Hf3ZrO (Pm-3m)

This crystal was modelled from Hf3ZrN (Pm-3m) by replacing N by O.

How was it computed?
Our DFT code relaxed the cell in r2SCAN, with our DFT code's soft PAW datasets, plane waves to 500 eV, Gaussian smearing of 0.1 eV. A copy was also relaxed with the hybrid HSE06 (our DFT code).

Computing times, on virtual CPUs of a shared AMD EPYC server
Method | k-points | One run
r2SCAN (our DFT code) | 9×9×9 | 34 s on 1 CPU
SCAN (GPAW) | 9×9×9 | not given
HSE06 (our DFT code) | 7×7×7 | 41 s on 4 CPUs
One run is the wall time to compute the 5-atom cell from scratch, at fixed geometry with those k-points, plus any analysis of its bands, orbitals and charges, which differs between methods.

The plasma energy is the unscreened one, from the bands' slopes on the Fermi surface, which was sampled on a fine grid of its own, and not on the k-mesh. It is not the plasmon's energy, which is shifted by transitions between bands. Among metals that have been measured, Drude fits to optical data mostly come within 10% of such values for simple and noble metals. They are up to about 40% lower for transition metals and their compounds, and lower still for strongly correlated ones. Spin-orbit coupling can matter with Hf: in tests on metals with 5d elements, it lowered the plasma energy by 5% typically and 17% at most. The resistivity is only the part that phonons cause in a perfect, ordered crystal, by the Boltzmann equation with harmonic phonons and no thermal expansion. ABINIT's is scaled to our DFT code's PBEsol plasma energy. In tests, half of 74 compounds measured 1.1 to 2 times r2SCAN's value, or 1.2 to 2.1 times PBEsol's, in part from their defects. A quarter measured more, carbides often several times as much, and a few about a third less than was computed. Oxides are less sure: in IrO₂, both functionals give only about a quarter of a clean crystal's value. Spin-orbit coupling is left out, and can matter with Hf: in tests with Ta, W, Re, Ir and Pt, leaving it out put the resistivity 4 to 36% low. HSE06 tends to make a metal's bands too wide and its moments too large, so a GGA is often nearer to measurement.

What does the calculation predict?
Method | Formation energy (eV/atom) | Volume per atom (Å³) | Resistivity from phonons at 300 K (mean over directions), in μΩ cm | Drude plasma energy (mean over directions), in eV
r2SCAN | −1.114 | 18.31 | 20.0 | 4.71
HSE06 | −1.045 | 18.46 | n/a | n/a

It has no band gap in r2SCAN, and the states at the Fermi level are mainly Hf d and Zr d. It has none in HSE06 either.

What is known of its stability?
At 0 K, r2SCAN finds no imaginary vibration in a supercell of 135 atoms.

Where are the atoms?
The crystal is cubic (Pm-3m). Its primitive cell in POSCAR format:
Hf3ZrO
1.0
4.5069 0 0
0 4.5069 0
0 0 4.5069
O Zr Hf
1 1 3
Direct
0.5 0.5 0.5
0 0 0
0 0.5 0.5
0.5 0 0.5
0.5 0.5 0